Crystal record: HfSn3Se8 (P-4m2)

HfSn3Se8 was derived from HfZr3O8 (P-4m2; itself made from ZrO2 by substitution) by replacing Zr by Sn, then replacing O by Se.

Method
VASP relaxed the cell in PBEsol, with PBE PAW potentials (Se, Sn_d, Hf_pv), a 520 eV cutoff, Gaussian smearing of 0.1 eV. That geometry also served for r2SCAN (VASP).

Computing times, on virtual CPUs of a shared server
Method | k-points | One run
PBEsol (VASP) | 7×7×3 | 5.8 min on 1 CPU
r2SCAN (VASP) | 7×7×3 | 7.6 min on 2 CPUs
One run is the wall time to compute the 12-atom cell from scratch, at fixed geometry with those k-points, plus any analysis of its bands, orbitals and charges, which differs between methods.

A machine-learned potential finds that this structure, once disturbed, distorts and gains at least 59 meV per atom. The density of states is a broadened average over interpolated bands, and can be 20% or more from the value at the Fermi level itself.

Structure
The crystal is tetragonal (P-4m2). Its primitive cell in extended XYZ format, in Å:
12
Lattice="3.1575 0 3.1575 3.1575 0 -3.1575 0 15.4297 0" pbc="T T T"
Se 1.579 2.674 -1.579
Se 1.579 6.457 -1.579
Se 1.579 5.571 1.579
Se 1.579 1.429 1.579
Se 1.579 9.859 -1.579
Se 1.579 14 -1.579
Se 1.579 12.756 1.579
Se 1.579 8.973 1.579
Sn 0 0 0
Sn 3.157 4.102 0
Sn 3.157 11.328 0
Hf 0 7.715 0

Properties
Property | Method and value
Formation energy (eV/atom) | PBEsol gives −0.404
Volume per atom (Å³) | PBEsol gives 25.64
Density of states within 0.4 eV of E_F (states/eV per atom) | PBEsol gives 0.26, r2SCAN gives 0.19

It has no band gap in PBEsol, and the states at the Fermi level are mainly Se p. The machine-learned potential MACE-MPA-0 has no result, as its cell changes shape by over a third as it relaxes.